Computed properties of Y2ScBN4 (Cm)

Y2ScBN4 was derived from Ga2AlBN4 (Cm; itself made from AlN by substitution) by replacing Al by Sc, then replacing Ga by Y.

PBEsol: plane-wave DFT (our DFT code), gave the structure
HSEsol: hybrid DFT (our DFT code), at the PBEsol geometry
rSCAN: meta-GGA DFT (VASP), at the PBEsol geometry

Computing times, on virtual CPUs of a shared Intel Xeon (Granite Rapids) server
Method | k-points | One run
PBEsol (our DFT code) | 8×8×5 | 2 min on 1 CPU
rSCAN (VASP) | 8×8×5 | not given
HSEsol (our DFT code) | 5×5×3 | 4.9 min on 1 CPU
One run is the wall time to compute the 8-atom cell from scratch, at fixed geometry with those k-points, plus any analysis of its bands, orbitals and charges, which differs between methods.

An atom moved by 1.0 Å as the cell relaxed, so its bonds may not be those that it was built with. The cell's proportions changed by 33% as it relaxed. The HSEsol k-mesh misses a band edge, which was reached by a step of 0.19 eV along the PBEsol bands. In PBEsol, the conduction edge lies off the points of symmetry and was only roughly located, which at times puts the electron mass 10% or more off.

Monoclinic, Cm (No. 8), with a = 11.316 Å, b = 3.822 Å, c = 6.721 Å, β = 121.8°
B 2a (0.0582, 0, 0.521)
N 2a (0.9509, 0, 0.555), 2a (0.1882, 0, 0.553), 2a (0.4596, 0, 0.072), 2a (0.6956, 0, 0.011)
Sc 2a (0.2630, 0, 0.959)
Y 2a (0.6747, 0, 0.327), 2a (0.4699, 0, 0.762)

Property | Method and value
Band gap (eV) | PBEsol gives 1.70, HSEsol gives 2.63, rSCAN gives 2.04
Formation energy (eV/atom) | PBEsol gives −1.277
Volume per atom (Å³) | PBEsol gives 15.45
Mean static permittivity | PBEsol gives 15.3
Bulk modulus (GPa) | PBEsol gives 83
Harmonic-mean electron mass (m_e) | PBEsol gives 1.103

In PBEsol the gap is indirect; the valence edge is mainly N p; the conduction edge is mainly Y d and Sc d. The machine-learned potential MACE-MPA-0 has no result, as it relaxes the crystal to another structure.

At 0 K, PBEsol finds no imaginary vibration at the zone centre.